Crystal record: BaCoIrO6 (P312)

BaCoIrO6 was built from BaIr2O6 (P-31m) by replacing 50% of the Ir by Co in an ordered pattern.

r2SCAN: meta-GGA DFT (our DFT code), gave the structure
HSE06: hybrid DFT (our DFT code), relaxed for itself
PBEsol: plane-wave DFT (our DFT code), relaxed for itself
PBEsol+SOC: plane-wave DFT (VASP), at the r2SCAN geometry

Computing times, on virtual CPUs of a shared AMD EPYC server
Method | k-points | One run
r2SCAN (our DFT code) | 7×7×6 | 43 s on 1 CPU
r2SCAN (VASP) | 7×7×6 | not given
PBEsol (our DFT code) | 7×7×6 | 30 s on 1 CPU
PBEsol+SOC (VASP) | 7×7×6 | not given
mBEEF (VASP) | 7×7×6 | not given
LAK (VASP) | 7×7×6 | not given
HSE06 (our DFT code) | 7×7×6 | 74 s on 4 CPUs
PBEsol+DMFT (w2dynamics) | 8×8×6 | not given
One run is the wall time to compute the 9-atom cell from scratch, at fixed geometry with those k-points, plus any analysis of its bands, orbitals and charges, which differs between methods. DMFT's k-points and times are for primitive cells, which can have fewer atoms, and one run covers its bands and all the iterations of its loop.

The properties listed below are for a state with no moment on Co. The density of states is a broadened average over interpolated bands, and can be 20% or more from the value at the Fermi level itself.

Property | Method and value
Band gap (eV) | r2SCAN gives 0.10, HSE06 gives 1.07, PBEsol gives 0.00, PBEsol+SOC gives 0.00
Formation energy (eV/atom) | r2SCAN gives −1.470, HSE06 gives −1.241, PBEsol gives −1.401
Volume per atom (Å³) | r2SCAN gives 13.99, HSE06 gives 13.94, PBEsol gives 13.78
Bulk modulus (GPa) | PBEsol gives 100
Density of states within 0.4 eV of E_F (states/eV per atom) | PBEsol gives 0.58, PBEsol+SOC gives 0.54
Shear modulus (GPa) | PBEsol gives 38
Debye temperature from elasticity (K) | PBEsol gives 337

Dynamical mean-field theory (PBEsol+DMFT in w2dynamics; U = 8.1 eV and J = 0.88 eV on Co d; a static U of 8 eV on O p) describes the paramagnet at 600 K. Such results depend on U and J, and some true Mott insulators stay metals. The paramagnet is a semimetal, or has a gap too narrow to survive at this temperature. It has no large unscreened d moment.

At 0 K, r2SCAN finds no imaginary vibration at the zone centre. Its r2SCAN energy of mixing from BaIr2O6 and BaCo2O6 in the P-31m structure is −58 meV/atom.

{"space_group": "P312 (No. 149)", "abc_angstrom": [5.082, 5.082, 5.63], "angles": [90, 90, 120], "sites": [["O", "6l", 0.008, 0.4031, 0.3116], ["Ba", "1a", 0, 0, 0], ["Co", "1d", 0.3333, 0.6667, 0.5], ["Ir", "1f", 0.6667, 0.3333, 0.5]]}